Crystal record: Li2AgGa3O6 (C2/m)

Li2AgGa3O6 was derived from AgGaO2 (R-3m) by replacing 66.7% of the Ag by Li in an ordered pattern.

Structure relaxed by PBEsol in a DFT program. Relaxed separately: the hybrid HSE06.

Computing times, on virtual CPUs of a shared AMD EPYC server
Method | k-points | One run
PBEsol | 6×6×5 | 43 s on 1 CPU
HSE06 | 3×3×3 | 52 s on 1 CPU
One run is the wall time to compute the 12-atom cell from scratch, at fixed geometry with those k-points, plus any analysis of its bands, orbitals and charges, which differs between methods. Semilocal runs correct the energies, forces and stresses of HSE06 for a coarse k-mesh, and a single run's time leaves them out.

The HSE06 k-mesh is coarse, which can put its gap about 0.05 eV off.

Property | PBEsol | HSE06
Band gap (eV) | 2.61 | 4.11
Formation energy (eV/atom) | −1.651 | −1.654
Volume per atom (Å³) | 11.28 | 11.22
Mean static permittivity | 30.8 | n/a
Harmonic-mean electron mass (m_e) | 0.487 | 0.467
Harmonic-mean hole mass (m_e) | n/a | 1.63
Long-wavelength refractive index | 2.06 | n/a

In PBEsol the gap is indirect; the valence edge is mainly O p. r2SCAN in a DFT program has no result, as it relaxes the crystal to another structure. The machine-learned potential SevenNet-l3i5 has no result, as it relaxes the crystal to another structure.

At 0 K, PBEsol finds almost no stiffness against one strain.

The crystal is monoclinic, C2/m (No. 12), with a = 5.186 Å, b = 8.979 Å, c = 6.091 Å, β = 107.3°. Its sites are O 8j (0.103, 0.167, 0.318), 4i (0.609, 0, 0.338); Ga 4h (0, 0.327, 1/2), 2c (0, 0, 1/2); Li 4g (0, 0.167, 0); Ag 2b (0, 1/2, 0). Ga has 6 O at 1.97 to 2.03 Å.